Orthorhombic Ca2MgV2O7 from first principles

The starting structure is that of Ca3Mn2O7 (Cmc21), with Mn replaced by V, and the Ca on one of its sites replaced by Mg.

VASP relaxed the atoms and the lattice in PBE+U, with PBE PAW potentials (O, Mg, Ca_pv, V_pv), a 520 eV cutoff, Gaussian smearing of 0.05 eV, U = 3.25 eV on V d and 5×5×4 k-points along the computed cell's own vectors. r2SCAN was run once at that geometry, with no U, from the same starting spins. The spins are collinear and spin–orbit coupling is left out, so no moment has an orbital part. An atom's moment is the part within a sphere round it, so the atoms' moments needn't add up to the cell's. In a test, such moments on V to Ni lay typically 0.2 to 0.4 μB from measured ordered moments. In a test, a search of spin orders like the one below ended with antiparallel spins for three in four known antiferromagnets, and with parallel ones for seven in eight ferromagnets.

Computing times, on virtual CPUs of a shared server
Method | k-points | Work | Runs | Total CPU time
PBE+U (VASP) | 5×5×4 | 1 cell of 24 atoms, relaxed | 7 | 39 h
r2SCAN (VASP) | 5×5×4 | 1 cell of 24 atoms, fixed geometry | 1 | 5 h
A total includes any relaxation, mostly from another method's geometry, and further runs for band edges, spin states, other properties or references, whose cells and meshes can differ.

The PBE+U formation energy is against the pure elements, each relaxed by the same method but with no U on V. It includes the fitted corrections of Wang et al. (2021) that the Materials Project uses: −0.687 eV for each O and −1.700 eV for each V. In a test on known compounds, such values lay typically 0.05 eV per atom from measured enthalpies, and over 0.18 in one case of ten. It doesn't show whether the crystal is stable against other compounds.

Net spin moment of the 24-atom cell: PBE+U gives 0.00 μB, r2SCAN gives 0.01 μB
Formation energy: PBE+U gives −2.870 eV/atom
Volume: PBE+U gives 11.54 Å³ per atom

In PBE+U the state given has antiparallel spins that cancel, and a gap at the computed k-points. Its spins started with sizes of 3 μB on V. The crystal was first relaxed from a start with parallel spins, and two other patterns of signs were then tried at that geometry. The lower lay 2 meV per atom of V below the first state, so it was relaxed in its turn and is the one given. The first had parallel spins, with a net moment of 4.00 μB for this cell. So small a difference leaves the true order open. The relaxation kept the symmetry of the atoms and their starting spins. Any distortions of under 0.02 Å were then averaged out.

The crystal is orthorhombic (Cmc21). Its 24-atom cell in JSON:
{"lattice_angstrom": [[9.4732, -2.6576, 0.0], [9.4732, 2.6576, 0.0], [0.0, 0.0, 5.4988]], "species": ["O", "O", "O", "O", "O", "O", "O", "O", "O", "O", "O", "O", "O", "O", "Mg", "Mg", "Ca", "Ca", "Ca", "Ca", "V", "V", "V", "V"], "fractional": [[0.3645, 0.6355, 0.2932], [0.6355, 0.3645, 0.7932], [0.0127, 0.1348, 0.4366], [0.1348, 0.0127, 0.9366], [0.9873, 0.8652, 0.9366], [0.8652, 0.9873, 0.4366], [0.5643, 0.6646, 0.5447], [0.6646, 0.5643, 0.0447], [0.4357, 0.3354, 0.0447], [0.3354, 0.4357, 0.5447], [0.367, 0.0207, 0.2254], [0.0207, 0.367, 0.7254], [0.633, 0.9793, 0.7254], [0.9793, 0.633, 0.2254], [0.7521, 0.2479, 0.2048], [0.2479, 0.7521, 0.7048], [0.5603, 0.0678, 0.3028], [0.0678, 0.5603, 0.8028], [0.4397, 0.9322, 0.8028], [0.9322, 0.4397, 0.3028], [0.1529, 0.655, 0.2514], [0.655, 0.1529, 0.7514], [0.8471, 0.345, 0.7514], [0.345, 0.8471, 0.2514]]}

Spin moments in μB, in the same order of atoms:
PBE+U: 0.00 0.00 0.00 0.00 0.00 0.00 0.00 0.00 0.00 0.00 0.03 −0.03 0.03 −0.03 0.00 0.00 0.00 0.00 0.00 0.00 0.97 −0.97 0.97 −0.97
r2SCAN: 0.00 0.00 0.00 0.00 0.00 0.00 0.00 0.00 0.00 0.00 0.03 −0.03 0.03 −0.03 0.00 0.00 0.00 0.00 0.00 0.00 0.90 −0.90 0.90 −0.90